Relaxed structures: W3MoO12

A uniaxial stress strained W3MoO12 along [010]. Positive strain is tensile. Indices refer to the conventional cell of the ordered crystal (Pmm2). On the tetragonal axes of the simpler crystal in which Mo and W aren't told apart, [010] is of the type <100>. The atoms and the rest of the lattice relaxed, so that the only stress is the imposed one.

W3MoO12 (Pmm2), -2.4% uniaxial strain along [010], relaxed in PBE (VASP):
{"group": "Pmm2", "cell": {"a": 5.41, "b": 10.444, "c": 4.049}, "sites": [["Mo", "1c", 0.5, 0, 0.9202], ["O", "1c", 0.5, 0, 0.4969], ["O", "1d", 0.5, 0.5, 0.4939], ["O", "2g", 0, 0.2488, 0.5075], ["O", "4i", 0.2499, 0.3747, 0.0006], ["O", "4i", 0.251, 0.1243, 0.9995], ["W", "1d", 0.5, 0.5, 0.9286], ["W", "2g", 0, 0.2491, 0.0726]]}

W3MoO12 (Pmm2), -1.2% uniaxial strain along [010], relaxed in PBE (VASP):
{"group": "Pmm2", "cell": {"a": 5.379, "b": 10.572, "c": 4.034}, "sites": [["Mo", "1c", 0.5, 0, 0.9226], ["O", "1c", 0.5, 0, 0.4974], ["O", "1d", 0.5, 0.5, 0.4943], ["O", "2g", 0, 0.2489, 0.5071], ["O", "4i", 0.2499, 0.3747, 0.0006], ["O", "4i", 0.2509, 0.1243, 0.9995], ["W", "1d", 0.5, 0.5, 0.9312], ["W", "2g", 0, 0.2491, 0.07]]}

W3MoO12 (Pmm2), +1.2% uniaxial strain along [010], relaxed in PBE (VASP):
{"group": "Pmm2", "cell": {"a": 5.317, "b": 10.829, "c": 4.006}, "sites": [["Mo", "1c", 0.5, 0, 0.9275], ["O", "1c", 0.5, 0, 0.4986], ["O", "1d", 0.5, 0.5, 0.4952], ["O", "2g", 0, 0.2491, 0.5061], ["O", "4i", 0.25, 0.3747, 0.0005], ["O", "4i", 0.2508, 0.1243, 0.9996], ["W", "1d", 0.5, 0.5, 0.9364], ["W", "2g", 0, 0.2492, 0.0648]]}
